MgLu2B6 (P6/mmm)

This crystal was built from MgSc2B6 (P6/mmm) by replacing Sc by Lu.

Method
Our DFT code relaxed the cell in r2SCAN, with our DFT code's soft PAW datasets, plane waves to 500 eV, Gaussian smearing of 0.1 eV. A copy was also relaxed with PBEsol (our DFT code), the machine-learned potential PET-MAD-S 1.6 and TM (VASP).

Computing times, on virtual CPUs of a shared AMD EPYC server
Method | k-points | One run
r2SCAN (our DFT code) | 7×7×9 | 40 s on 1 CPU
PBEsol (our DFT code) | 7×7×9 | 25 s on 1 CPU
r2SCAN+SOC (our DFT code) | 7×7×9 | 68 s on 1 CPU
TM (VASP) | 7×7×9 | not given
HSE03 (our DFT code) | 7×7×9 | 51 s on 6 CPUs
PET-MAD-S 1.6 | n/a | under 1 s on 1 CPU
One run is the wall time to compute the 9-atom cell from scratch, at fixed geometry with those k-points, plus any analysis of its bands, orbitals and charges, which differs between methods.

TM is Tao and Mo's meta-GGA, which comes from an expansion of the density matrix. The density of states is a broadened average over interpolated bands, and can be 20% or more from the value at the Fermi level itself.

Structure
The crystal is hexagonal (P6/mmm). Its primitive cell in extended XYZ format, in Å:
9
Lattice="5.5123 0 0 -2.7562 4.7738 0 0 0 3.6466" pbc="T T T"
B 1.838 0 1.823
B 3.675 0 1.823
B 0.919 1.592 1.823
B 1.837 3.182 1.823
B -0.919 1.592 1.823
B -1.837 3.182 1.823
Mg 0 0 0
Lu 0 3.183 0
Lu 2.756 1.591 0

Properties
Formation energy (eV/atom): r2SCAN gives −0.570, PBEsol gives −0.539, PET-MAD-S 1.6 gives −0.591, TM gives −0.544
Volume per atom (Å³): r2SCAN gives 10.66, PBEsol gives 10.46, PET-MAD-S 1.6 gives 10.61, TM gives 10.50
Bulk modulus (GPa): r2SCAN gives 172, PBEsol gives 175, PET-MAD-S 1.6 gives 140
Density of states within 0.4 eV of E_F (states/eV per atom): r2SCAN gives 0.22, PBEsol gives 0.26, TM gives 0.26
Shear modulus (GPa): r2SCAN gives 169, PBEsol gives 167, PET-MAD-S 1.6 gives 133
Debye temperature from elasticity (K): r2SCAN gives 699, PBEsol gives 694, PET-MAD-S 1.6 gives 621

It has no band gap in r2SCAN, and the states at the Fermi level are mainly B p and Lu d. It has none in HSE03 either.

Stability
At 0 K, PBEsol finds no imaginary vibration at the zone centre.